Relaxed structures: VC

The outermost plane of V on both faces of a (001) film of VC was replaced by Ti, Zr or W. The film has 8 atoms in its cell. They relaxed, at the in-plane lattice that an earlier step gave it.

A (001) film of VC, about 8 Å thick, relaxed in PBEsol (VASP):
8
Lattice="2.9197 0 0 0 2.9197 0 0 0 19.1738" pbc="T T F"
C 0 0 6.46
V 1.46 1.46 6.623
C 1.46 1.46 8.528
V 0 0 8.606
C 0 0 10.645
V 1.46 1.46 10.568
V 0 0 12.55
C 1.46 1.46 12.714

A (001) film of VC, about 8 Å thick, with Ti for the outermost V, relaxed in PBEsol (VASP):
8
Lattice="2.9197 0 0 0 2.9197 0 0 0 19.284" pbc="T T F"
C 0 0 6.452
Ti 1.46 1.46 6.565
V 0 0 8.641
C 1.46 1.46 8.614
V 1.46 1.46 10.643
C 0 0 10.67
Ti 0 0 12.719
C 1.46 1.46 12.832

A (001) film of VC, about 8 Å thick, with Zr for the outermost V, relaxed in PBEsol (VASP):
8
Lattice="2.9197 0 0 0 2.9197 0 0 0 19.284" pbc="T T F"
C 0 0 5.949
Zr 1.46 1.46 6.347
C 1.46 1.46 8.597
V 0 0 8.692
V 1.46 1.46 10.592
C 0 0 10.687
Zr 0 0 12.937
C 1.46 1.46 13.335

A (001) film of VC, about 8 Å thick, with W for the outermost V, relaxed in PBEsol (VASP):
8
Lattice="2.9197 0 0 0 2.9197 0 0 0 19.284" pbc="T T F"
C 0 0 6.245
W 1.46 1.46 6.603
C 1.46 1.46 8.588
V 0 0 8.671
V 1.46 1.46 10.613
C 0 0 10.696
W 0 0 12.681
C 1.46 1.46 13.039
